Relaxed structures: SnSi3Ge4

Biaxial strain was applied to SnSi3Ge4 in the (010) plane. Positive strain is tensile. Indices refer to the conventional cell of the ordered crystal (Amm2). On the cubic axes of the simpler crystal in which Si and Sn aren't told apart, (010) is of the type {110}. The atoms and the rest of the lattice relaxed, so that the only stress is the imposed one.

SnSi3Ge4 (Amm2), -1% biaxial strain in the (010) plane, relaxed in PBE (Quantum ESPRESSO):
{"group": "Amm2", "cell": {"a": 4.023, "b": 8.187, "c": 11.401}, "sites": [["Ge", "2a", 0, 0, 0.3606], ["Ge", "2a", 0, 0, 0.8753], ["Ge", "4e", 0.5, 0.2374, 0.1304], ["Si", "2b", 0.5, 0, 0.0014], ["Si", "4d", 0, 0.2493, 0.2502], ["Sn", "2b", 0.5, 0, 0.5013]]}

SnSi3Ge4 (Amm2), -2% biaxial strain in the (010) plane, relaxed in PBE (Quantum ESPRESSO):
{"group": "Amm2", "cell": {"a": 3.983, "b": 8.232, "c": 11.286}, "sites": [["Ge", "2a", 0, 0, 0.3601], ["Ge", "2a", 0, 0, 0.8744], ["Ge", "4e", 0.5, 0.2369, 0.1299], ["Si", "2b", 0.5, 0, 0.0014], ["Si", "4d", 0, 0.249, 0.2508], ["Sn", "2b", 0.5, 0, 0.5027]]}

SnSi3Ge4 (Amm2), -3% biaxial strain in the (010) plane, relaxed in PBE (Quantum ESPRESSO):
{"group": "Amm2", "cell": {"a": 3.942, "b": 8.284, "c": 11.171}, "sites": [["Ge", "2a", 0, 0, 0.3596], ["Ge", "2a", 0, 0, 0.8735], ["Ge", "4e", 0.5, 0.2363, 0.1293], ["Si", "2b", 0.5, 0, 0.0014], ["Si", "4d", 0, 0.2488, 0.2514], ["Sn", "2b", 0.5, 0, 0.5041]]}

SnSi3Ge4 (Amm2), -3% biaxial strain in the (010) plane, other dimensions held, relaxed in PBE (Quantum ESPRESSO):
{"group": "Amm2", "cell": {"a": 3.942, "b": 8.145, "c": 11.171}, "sites": [["Ge", "2a", 0, 0, 0.3598], ["Ge", "2a", 0, 0, 0.8743], ["Ge", "4e", 0.5, 0.2366, 0.13], ["Si", "2b", 0.5, 0, 0.0012], ["Si", "4d", 0, 0.2496, 0.2508], ["Sn", "2b", 0.5, 0, 0.5029]]}
